Relaxed structures: BaAg2GeSSe3

One point defect at a time was put into BaAg2GeSSe3: Se-on-S antisite; Se vacancy (site 1 of 3); Ag vacancy (site 1 of 2). The perfect cell has 32 atoms. Its lattice was held, and the atoms relaxed.

BaAg2GeSSe3 (P1), relaxed in r2SCAN:
32
Lattice="-7.6913 6.4317 -0.0313 0.3478 -0.3501 -10.1469 -8.9219 -3.3626 -5.0992" pbc="T T T"
Ba -9.578 -0.845 -12.755
Ge -13.53 2.415 -12.776
S -15.75 2.565 -12.841
Se -12.835 0.157 -12.733
Se -12.718 3.505 -10.837
Se -6.248 3.491 -10.816
Ag -10.619 2.096 -10.367
Ag -4.148 2.082 -10.346
Ag -12.565 -0.267 -10.187
Ag -6.095 -0.281 -10.167
Se -8.896 0.346 -9.62
Se -2.425 0.331 -9.6
S -12.079 -0.476 -7.752
Ge -9.858 -0.625 -7.687
Ge -3.387 -0.64 -7.666
S -5.608 -0.49 -7.731
Ba -13.597 2.546 -7.698
Ba -7.127 2.532 -7.677
Se -10.384 3.534 -7.655
Se -9.163 -2.884 -7.644
Se -9.047 0.465 -5.748
Se -2.576 0.451 -5.727
Ag -6.947 -0.945 -5.278
Ag -8.168 5.472 -5.288
Ag -8.894 -3.308 -5.098
Ag -10.114 3.11 -5.109
Se -12.916 3.736 -4.563
Se -6.445 3.722 -4.542
S -9.627 2.901 -2.673
Ba -3.455 -0.509 -2.588
Se -6.712 0.493 -2.566
Ge -7.407 2.751 -2.609

A neutral Se-on-S antisite in BaAg2GeSSe3 (P1), 32-atom cell, relaxed in r2SCAN:
32
Lattice="-7.6913 6.4317 -0.0313 0.3478 -0.3501 -10.1469 -8.9219 -3.3626 -5.0992" pbc="T T T"
Ba -9.616 -0.786 -12.762
Ge -13.466 2.419 -12.775
Se -15.815 2.588 -12.813
Se -12.826 0.15 -12.73
Se -12.668 3.511 -10.835
Se -6.249 3.492 -10.815
Ag -10.583 2.113 -10.329
Ag -4.166 2.078 -10.342
Ag -12.578 -0.259 -10.18
Ag -6.079 -0.297 -10.177
Se -8.881 0.34 -9.628
Se -2.445 0.335 -9.607
S -12.075 -0.471 -7.751
Se -9.158 -2.879 -7.695
Ge -9.856 -0.621 -7.701
Ge -3.394 -0.647 -7.67
S -5.615 -0.519 -7.739
Ba -13.59 2.542 -7.701
Ba -7.116 2.493 -7.67
Se -10.37 3.532 -7.656
Se -9.04 0.452 -5.754
Se -2.609 0.462 -5.733
Ag -8.935 -3.308 -5.164
Ag -6.959 -0.973 -5.249
Ag -8.218 5.479 -5.198
Ag -10.095 3.106 -5.111
Se -12.88 3.736 -4.574
Se -6.45 3.72 -4.541
S -9.615 2.915 -2.673
Ba -3.456 -0.495 -2.596
Se -6.722 0.48 -2.571
Ge -7.395 2.744 -2.607

A neutral Se-on-S antisite in BaAg2GeSSe3 (P1), 32-atom cell, relaxed in PBEsol:
32
Lattice="-7.5791 6.3215 -0.0775 0.306 -0.3143 -9.9883 -8.812 -3.2922 -5.043" pbc="T T T"
Se -15.679 2.564 -12.678
Ba -9.521 -0.745 -12.587
Se -12.678 0.138 -12.594
Ge -13.321 2.412 -12.633
Se -12.528 3.505 -10.683
Se -6.205 3.491 -10.638
Ag -10.463 2.107 -10.239
Ag -4.136 2.083 -10.227
Ag -12.43 -0.204 -10.066
Ag -6.016 -0.246 -10.041
Se -8.755 0.378 -9.54
Se -2.416 0.374 -9.494
S -11.975 -0.45 -7.669
Se -9.04 -2.848 -7.622
Ge -9.745 -0.586 -7.615
Ge -3.374 -0.615 -7.558
S -5.605 -0.498 -7.634
Ba -13.417 2.508 -7.625
Ba -7.034 2.459 -7.572
Se -10.233 3.448 -7.599
Se -8.932 0.485 -5.658
Se -2.596 0.501 -5.617
Ag -6.871 -0.938 -5.212
Ag -8.124 5.401 -5.169
Ag -8.823 -3.218 -5.114
Ag -9.963 3.071 -5.078
Se -12.679 3.701 -4.586
Se -6.346 3.685 -4.53
S -9.529 2.868 -2.67
Ba -3.409 -0.492 -2.554
Se -6.626 0.431 -2.57
Ge -7.299 2.702 -2.595

A neutral Se vacancy (site 1 of 3) in BaAg2GeSSe3 (P1), 32-atom cell, relaxed in r2SCAN:
31
Lattice="-7.6913 6.4317 -0.0313 0.3478 -0.3501 -10.1469 -8.9219 -3.3626 -5.0992" pbc="T T T"
S -15.806 2.542 -12.852
Ba -9.54 -0.82 -12.839
Se -12.82 0.133 -12.7
Ge -13.579 2.398 -12.709
Se -12.739 3.497 -10.77
Se -6.205 3.526 -10.809
Ag -4.136 2.028 -10.302
Ag -10.598 2.144 -10.254
Ag -12.802 -0.126 -10.157
Ag -5.991 -0.28 -10.036
Se -8.855 0.318 -9.69
Se -2.369 0.306 -9.551
Se -9.239 -2.994 -7.99
S -12.109 -0.569 -7.861
Ge -9.88 -0.725 -7.835
S -5.351 -0.395 -7.581
Ba -7.106 2.457 -7.648
Ba -13.56 2.624 -7.649
Se -10.314 3.507 -7.628
Ge -3.029 -0.52 -7.304
Se -9.058 0.286 -5.837
Ag -8.582 5.673 -5.577
Ag -6.889 -0.988 -5.383
Ag -10.04 3.045 -5.12
Se -6.594 3.879 -4.56
Se -12.932 3.717 -4.485
S -9.62 2.884 -2.683
Ge -7.382 2.795 -2.614
Ba -3.478 -0.543 -2.473
Se -6.683 0.532 -2.515
Ag -0.129 -0.015 -0.152

A neutral Se vacancy (site 1 of 3) in BaAg2GeSSe3 (P1), 32-atom cell, relaxed in PBEsol:
31
Lattice="-7.5791 6.3215 -0.0775 0.306 -0.3143 -9.9883 -8.812 -3.2922 -5.043" pbc="T T T"
S -15.678 2.515 -12.731
Ba -9.448 -0.792 -12.64
Se -12.665 0.114 -12.566
Ge -13.439 2.379 -12.555
Se -12.592 3.489 -10.617
Se -6.159 3.528 -10.619
Ag -4.099 2.03 -10.225
Ag -10.473 2.136 -10.178
Ag -12.671 -0.064 -10.04
Ag -5.939 -0.245 -9.9
Se -8.724 0.368 -9.585
Se -2.358 0.336 -9.433
Se -9.114 -2.958 -7.941
S -12.01 -0.539 -7.773
Ge -9.77 -0.689 -7.74
Ba -13.382 2.591 -7.565
Se -10.18 3.439 -7.574
S -5.333 -0.373 -7.479
Ba -7.019 2.423 -7.539
Ge -3.005 -0.48 -7.174
Se -8.957 0.319 -5.727
Ag -8.467 5.563 -5.57
Ag -6.809 -0.956 -5.334
Ag -9.926 2.998 -5.086
Se -12.743 3.674 -4.49
Se -6.503 3.87 -4.529
S -9.533 2.834 -2.676
Ge -7.287 2.76 -2.587
Ba -3.421 -0.532 -2.457
Se -6.583 0.492 -2.504
Ag -0.115 0.049 -0.183

A neutral Ag vacancy (site 1 of 2) in BaAg2GeSSe3 (P1), 32-atom cell, relaxed in r2SCAN:
31
Lattice="-7.6913 6.4317 -0.0313 0.3478 -0.3501 -10.1469 -8.9219 -3.3626 -5.0992" pbc="T T T"
Ba -9.566 -0.906 -12.842
Se -12.856 0.187 -12.713
Ge -13.618 2.443 -12.726
S -15.815 2.557 -12.726
Se -12.708 3.513 -10.797
Se -6.249 3.487 -10.82
Ag -10.673 2.03 -10.363
Ag -4.255 2.006 -10.276
Ag -12.577 -0.302 -10.191
Ag -6.125 -0.328 -10.17
Se -8.887 0.341 -9.684
Se -2.458 0.333 -9.627
Ge -9.817 -0.704 -7.756
S -12.044 -0.514 -7.779
Se -9.15 -2.952 -7.729
Ge -3.407 -0.616 -7.687
S -5.637 -0.48 -7.723
Ba -7.174 2.603 -7.698
Ba -13.633 2.538 -7.643
Se -10.425 3.54 -7.63
Se -9.03 0.44 -5.823
Se -2.584 0.468 -5.75
Ag -6.839 -0.803 -5.258
Ag -7.922 5.793 -5.2
Ag -10.102 3.115 -5.111
Se -12.956 3.74 -4.514
Se -6.429 3.696 -4.537
S -9.61 2.854 -2.703
Ba -3.409 -0.535 -2.584
Se -6.695 0.452 -2.585
Ge -7.379 2.727 -2.603

A neutral Ag vacancy (site 1 of 2) in BaAg2GeSSe3 (P1), 32-atom cell, relaxed in PBEsol:
31
Lattice="-7.5791 6.3215 -0.0775 0.306 -0.3143 -9.9883 -8.812 -3.2922 -5.043" pbc="T T T"
Ba -9.472 -0.86 -12.654
Se -12.701 0.18 -12.575
Ge -13.48 2.437 -12.594
S -15.687 2.527 -12.596
Se -12.566 3.507 -10.661
Se -6.194 3.503 -10.642
Ag -10.54 2.032 -10.29
Ag -4.217 2.024 -10.157
Ag -12.425 -0.258 -10.071
Ag -6.075 -0.283 -10.031
Se -8.773 0.367 -9.583
Se -2.426 0.376 -9.528
Ge -9.707 -0.682 -7.65
S -11.943 -0.486 -7.681
Se -9.049 -2.939 -7.632
Ge -3.38 -0.583 -7.591
S -5.619 -0.454 -7.619
Ba -13.454 2.509 -7.595
Ba -7.086 2.555 -7.599
Se -10.285 3.46 -7.582
Se -8.92 0.475 -5.717
Se -2.565 0.497 -5.641
Ag -6.712 -0.718 -5.21
Ag -7.861 5.665 -5.172
Ag -9.97 3.092 -5.078
Se -12.758 3.697 -4.54
Se -6.33 3.653 -4.523
S -9.524 2.816 -2.693
Ba -3.384 -0.523 -2.559
Se -6.603 0.414 -2.579
Ge -7.284 2.694 -2.58
